Relaxed structures: TiTaAlC

In TiTaAlC, every Ti atom was replaced by Zr or Mo. Each began in the structure of TiTaAlC, and the atoms and the lattice relaxed within its symmetry.

TiTaAlC (P63mc), relaxed in PBEsol (our DFT code):
{"group": "P6_3mc", "cell": {"a": 3.045, "c": 13.762}, "sites": [["Al", "2b", "1/3", "2/3", 0.6615], ["C", "2a", 0, 0, 0.4169], ["Ta", "2b", "1/3", "2/3", 0.3252], ["Ti", "2b", "1/3", "2/3", 0.9995]]}

TiTaAlC (P63mc), relaxed in LDA (VASP):
{"group": "P6_3mc", "cell": {"a": 3.031, "c": 13.66}, "sites": [["Al", "2b", "1/3", "2/3", 0.6612], ["C", "2a", 0, 0, 0.4173], ["Ta", "2b", "1/3", "2/3", 0.3249], ["Ti", "2b", "1/3", "2/3", 0.9998]]}

TiTaAlC (P63mc), relaxed in HSE06 (our DFT code):
{"group": "P6_3mc", "cell": {"a": 3.048, "c": 13.828}, "sites": [["Al", "2b", "1/3", "2/3", 0.6617], ["C", "2a", 0, 0, 0.4175], ["Ta", "2b", "1/3", "2/3", 0.325], ["Ti", "2b", "1/3", "2/3", 0.9989]]}

TiTaAlC (P63mc), relaxed in HISS+SOC (our DFT code):
{"group": "P6_3mc", "cell": {"a": 3.036, "c": 13.795}, "sites": [["Al", "2b", "1/3", "2/3", 0.6617], ["C", "2a", 0, 0, 0.4177], ["Ta", "2b", "1/3", "2/3", 0.3249], ["Ti", "2b", "1/3", "2/3", 0.9988]]}

ZrTaAlC (P63mc), relaxed in BEEF-vdW (VASP):
{"group": "P6_3mc", "cell": {"a": 3.188, "c": 14.304}, "sites": [["Al", "2b", "1/3", "2/3", 0.6687], ["C", "2a", 0, 0, 0.4075], ["Ta", "2b", "1/3", "2/3", 0.3243], ["Zr", "2b", "1/3", "2/3", 0.0026]]}

ZrTaAlC (P63mc), relaxed in LDA (VASP):
{"group": "P6_3mc", "cell": {"a": 3.147, "c": 14.128}, "sites": [["Al", "2b", "1/3", "2/3", 0.6688], ["C", "2a", 0, 0, 0.4076], ["Ta", "2b", "1/3", "2/3", 0.3244], ["Zr", "2b", "1/3", "2/3", 0.0024]]}

ZrTaAlC (P63mc), relaxed in r2SCAN+SOC (our DFT code):
{"group": "P6_3mc", "cell": {"a": 3.179, "c": 14.277}, "sites": [["Al", "2b", "1/3", "2/3", 0.6692], ["C", "2a", 0, 0, 0.407], ["Ta", "2b", "1/3", "2/3", 0.3244], ["Zr", "2b", "1/3", "2/3", 0.0025]]}

ZrTaAlC (P63mc), relaxed in HISS+SOC (our DFT code):
{"group": "P6_3mc", "cell": {"a": 3.164, "c": 14.232}, "sites": [["Al", "2b", "1/3", "2/3", 0.6691], ["C", "2a", 0, 0, 0.4075], ["Ta", "2b", "1/3", "2/3", 0.3248], ["Zr", "2b", "1/3", "2/3", 0.0017]]}

MoTaAlC (P63mc), relaxed in PBEsol (our DFT code):
{"group": "P6_3mc", "cell": {"a": 3.043, "c": 13.562}, "sites": [["Al", "2b", "1/3", "2/3", 0.6593], ["C", "2a", 0, 0, 0.417], ["Mo", "2b", "1/3", "2/3", 0.0023], ["Ta", "2b", "1/3", "2/3", 0.3246]]}

MoTaAlC (P63mc), relaxed in BEEF-vdW (VASP):
{"group": "P6_3mc", "cell": {"a": 3.07, "c": 13.668}, "sites": [["Al", "2b", "1/3", "2/3", 0.6594], ["C", "2a", 0, 0, 0.4168], ["Mo", "2b", "1/3", "2/3", 0.0026], ["Ta", "2b", "1/3", "2/3", 0.3243]]}

MoTaAlC (P63mc), relaxed in LDA (VASP):
{"group": "P6_3mc", "cell": {"a": 3.031, "c": 13.481}, "sites": [["Al", "2b", "1/3", "2/3", 0.6593], ["C", "2a", 0, 0, 0.417], ["Mo", "2b", "1/3", "2/3", 0.0026], ["Ta", "2b", "1/3", "2/3", 0.3242]]}

MoTaAlC (P63mc), relaxed in r2SCAN+SOC (our DFT code):
{"group": "P6_3mc", "cell": {"a": 3.055, "c": 13.617}, "sites": [["Al", "2b", "1/3", "2/3", 0.6594], ["C", "2a", 0, 0, 0.4167], ["Mo", "2b", "1/3", "2/3", 0.0027], ["Ta", "2b", "1/3", "2/3", 0.3243]]}

MoTaAlC (P63mc), relaxed in HSE06 (our DFT code):
{"group": "P6_3mc", "cell": {"a": 3.052, "c": 13.511}, "sites": [["Al", "2b", "1/3", "2/3", 0.6587], ["C", "2a", 0, 0, 0.4174], ["Mo", "2b", "1/3", "2/3", 0.0023], ["Ta", "2b", "1/3", "2/3", 0.3246]]}

MoTaAlC (P63mc), relaxed in HISS+SOC (our DFT code):
{"group": "P6_3mc", "cell": {"a": 3.041, "c": 13.477}, "sites": [["Al", "2b", "1/3", "2/3", 0.6587], ["C", "2a", 0, 0, 0.4174], ["Mo", "2b", "1/3", "2/3", 0.0022], ["Ta", "2b", "1/3", "2/3", 0.3249]]}

ZrTaAlC (P63mc), held on the lattice of TiTaAlC, relaxed in r2SCAN (our DFT code):
{"group": "P6_3mc", "cell": {"a": 3.059, "c": 13.831}, "sites": [["Al", "2b", "1/3", "2/3", 0.6682], ["C", "2a", 0, 0, 0.4077], ["Ta", "2b", "1/3", "2/3", 0.3218], ["Zr", "2b", "1/3", "2/3", 0.0055]]}

ZrTaAlC (P63mc), held on the lattice of TiTaAlC, relaxed in PBEsol (our DFT code):
{"group": "P6_3mc", "cell": {"a": 3.045, "c": 13.762}, "sites": [["Al", "2b", "1/3", "2/3", 0.6678], ["C", "2a", 0, 0, 0.4082], ["Ta", "2b", "1/3", "2/3", 0.322], ["Zr", "2b", "1/3", "2/3", 0.0051]]}

ZrTaAlC (P63mc), held on the lattice of TiTaAlC, relaxed in BEEF-vdW (VASP):
{"group": "P6_3mc", "cell": {"a": 3.071, "c": 13.854}, "sites": [["Al", "2b", "1/3", "2/3", 0.6677], ["C", "2a", 0, 0, 0.4082], ["Ta", "2b", "1/3", "2/3", 0.3218], ["Zr", "2b", "1/3", "2/3", 0.0054]]}

ZrTaAlC (P63mc), held on the lattice of TiTaAlC, relaxed in LDA (VASP):
{"group": "P6_3mc", "cell": {"a": 3.031, "c": 13.66}, "sites": [["Al", "2b", "1/3", "2/3", 0.6678], ["C", "2a", 0, 0, 0.4082], ["Ta", "2b", "1/3", "2/3", 0.3216], ["Zr", "2b", "1/3", "2/3", 0.0055]]}

ZrTaAlC (P63mc), held on the lattice of TiTaAlC, relaxed in r2SCAN+SOC (our DFT code):
{"group": "P6_3mc", "cell": {"a": 3.058, "c": 13.83}, "sites": [["Al", "2b", "1/3", "2/3", 0.6682], ["C", "2a", 0, 0, 0.4077], ["Ta", "2b", "1/3", "2/3", 0.3218], ["Zr", "2b", "1/3", "2/3", 0.0054]]}

ZrTaAlC (P63mc), held on the lattice of TiTaAlC, relaxed in HSE06 (our DFT code):
{"group": "P6_3mc", "cell": {"a": 3.048, "c": 13.828}, "sites": [["Al", "2b", "1/3", "2/3", 0.668], ["C", "2a", 0, 0, 0.4083], ["Ta", "2b", "1/3", "2/3", 0.3222], ["Zr", "2b", "1/3", "2/3", 0.0047]]}

ZrTaAlC (P63mc), held on the lattice of TiTaAlC, relaxed in HISS+SOC (our DFT code):
{"group": "P6_3mc", "cell": {"a": 3.036, "c": 13.795}, "sites": [["Al", "2b", "1/3", "2/3", 0.6681], ["C", "2a", 0, 0, 0.4082], ["Ta", "2b", "1/3", "2/3", 0.3221], ["Zr", "2b", "1/3", "2/3", 0.0047]]}
